Relaxed structures: TiTaC2

Biaxial strain was applied to TiTaC2 in the (0001) plane. Positive strain is tensile. Indices refer to the conventional cell of the ordered crystal (R-3m). On the cubic axes of the simpler crystal in which Ti and Ta aren't told apart, (0001) is of the type {111}. The atoms and the rest of the lattice relaxed, so that the only stress is the imposed one.

TiTaC2 (R-3m), -3% biaxial strain in the (0001) plane, relaxed in PBEsol (VASP):
{"group": "R-3m", "cell": {"a": 3.004, "c": 15.411}, "sites": [["C", "6c", 0, 0, 0.2479], ["Ta", "3a", 0, 0, 0], ["Ti", "3b", 0, 0, 0.5]]}

TiTaC2 (R-3m), -1.5% biaxial strain in the (0001) plane, relaxed in PBEsol (VASP):
{"group": "R-3m", "cell": {"a": 3.051, "c": 15.259}, "sites": [["C", "6c", 0, 0, 0.2482], ["Ta", "3a", 0, 0, 0], ["Ti", "3b", 0, 0, 0.5]]}

TiTaC2 (R-3m), +1.5% biaxial strain in the (0001) plane, relaxed in PBEsol (VASP):
{"group": "R-3m", "cell": {"a": 3.144, "c": 14.974}, "sites": [["C", "6c", 0, 0, 0.2487], ["Ta", "3a", 0, 0, 0], ["Ti", "3b", 0, 0, 0.5]]}

TiTaC2 (R-3m), +3% biaxial strain in the (0001) plane, relaxed in PBEsol (VASP):
{"group": "R-3m", "cell": {"a": 3.19, "c": 14.842}, "sites": [["C", "6c", 0, 0, 0.249], ["Ta", "3a", 0, 0, 0], ["Ti", "3b", 0, 0, 0.5]]}

TiTaC2 (R-3m), +3% biaxial strain in the (0001) plane, other dimensions held, relaxed in PBEsol (VASP):
{"group": "R-3m", "cell": {"a": 3.19, "c": 15.113}, "sites": [["C", "6c", 0, 0, 0.2493], ["Ta", "3a", 0, 0, 0], ["Ti", "3b", 0, 0, 0.5]]}
